Relaxed structures: TaW4Cr4

Biaxial strain was applied to TaW4Cr4 in the (001) plane. Positive strain is tensile. Indices refer to the conventional cell of the ordered crystal (I4/mmm). The atoms and the rest of the lattice relaxed, so that the only stress is the imposed one.

TaW4Cr4 (I4/mmm), relaxed in HSEsol:
{"group": "I4/mmm", "cell": {"a": 9.07, "c": 3.024}, "sites": [["Cr", "8h", 0.171, 0.171, 0.5], ["Ta", "2a", 0, 0, 0], ["W", "8i", 0, 0.3256, 0]]}

TaW4Cr4 (I4/mmm), -2% biaxial strain in the (001) plane, relaxed in r2SCAN:
{"group": "I4/mmm", "cell": {"a": 8.968, "c": 3.103}, "sites": [["Cr", "8h", 0.1701, 0.1701, 0.5], ["Ta", "2a", 0, 0, 0], ["W", "8i", 0, 0.3267, 0]]}

TaW4Cr4 (I4/mmm), -2% biaxial strain in the (001) plane, relaxed in PBEsol:
{"group": "I4/mmm", "cell": {"a": 8.92, "c": 3.089}, "sites": [["Cr", "8h", 0.1697, 0.1697, 0.5], ["Ta", "2a", 0, 0, 0], ["W", "8i", 0, 0.3268, 0]]}

TaW4Cr4 (I4/mmm), -1% biaxial strain in the (001) plane, relaxed in r2SCAN:
{"group": "I4/mmm", "cell": {"a": 9.06, "c": 3.078}, "sites": [["Cr", "8h", 0.1702, 0.1702, 0.5], ["Ta", "2a", 0, 0, 0], ["W", "8i", 0, 0.3268, 0]]}

TaW4Cr4 (I4/mmm), -1% biaxial strain in the (001) plane, relaxed in PBEsol:
{"group": "I4/mmm", "cell": {"a": 9.011, "c": 3.063}, "sites": [["Cr", "8h", 0.1698, 0.1698, 0.5], ["Ta", "2a", 0, 0, 0], ["W", "8i", 0, 0.327, 0]]}

TaW4Cr4 (I4/mmm), +1% biaxial strain in the (001) plane, relaxed in r2SCAN:
{"group": "I4/mmm", "cell": {"a": 9.243, "c": 3.031}, "sites": [["Cr", "8h", 0.1704, 0.1704, 0.5], ["Ta", "2a", 0, 0, 0], ["W", "8i", 0, 0.327, 0]]}

TaW4Cr4 (I4/mmm), +1% biaxial strain in the (001) plane, relaxed in PBEsol:
{"group": "I4/mmm", "cell": {"a": 9.193, "c": 3.014}, "sites": [["Cr", "8h", 0.17, 0.17, 0.5], ["Ta", "2a", 0, 0, 0], ["W", "8i", 0, 0.3271, 0]]}

TaW4Cr4 (I4/mmm), +2% biaxial strain in the (001) plane, relaxed in r2SCAN:
{"group": "I4/mmm", "cell": {"a": 9.334, "c": 3.011}, "sites": [["Cr", "8h", 0.1705, 0.1705, 0.5], ["Ta", "2a", 0, 0, 0], ["W", "8i", 0, 0.3271, 0]]}

TaW4Cr4 (I4/mmm), +2% biaxial strain in the (001) plane, relaxed in PBEsol:
{"group": "I4/mmm", "cell": {"a": 9.284, "c": 2.993}, "sites": [["Cr", "8h", 0.1701, 0.1701, 0.5], ["Ta", "2a", 0, 0, 0], ["W", "8i", 0, 0.3272, 0]]}

TaW4Cr4 (I4/mmm), +2% biaxial strain in the (001) plane, relaxed in HSEsol:
{"group": "I4/mmm", "cell": {"a": 9.252, "c": 2.983}, "sites": [["Cr", "8h", 0.1712, 0.1712, 0.5], ["Ta", "2a", 0, 0, 0], ["W", "8i", 0, 0.3258, 0]]}

TaW4Cr4 (I4/mmm), +2% biaxial strain in the (001) plane, other dimensions held, relaxed in r2SCAN:
{"group": "I4/mmm", "cell": {"a": 9.334, "c": 3.054}, "sites": [["Cr", "8h", 0.1704, 0.1704, 0.5], ["Ta", "2a", 0, 0, 0], ["W", "8i", 0, 0.3273, 0]]}

TaW4Cr4 (I4/mmm), +2% biaxial strain in the (001) plane, other dimensions held, relaxed in PBEsol:
{"group": "I4/mmm", "cell": {"a": 9.284, "c": 3.038}, "sites": [["Cr", "8h", 0.17, 0.17, 0.5], ["Ta", "2a", 0, 0, 0], ["W", "8i", 0, 0.3275, 0]]}
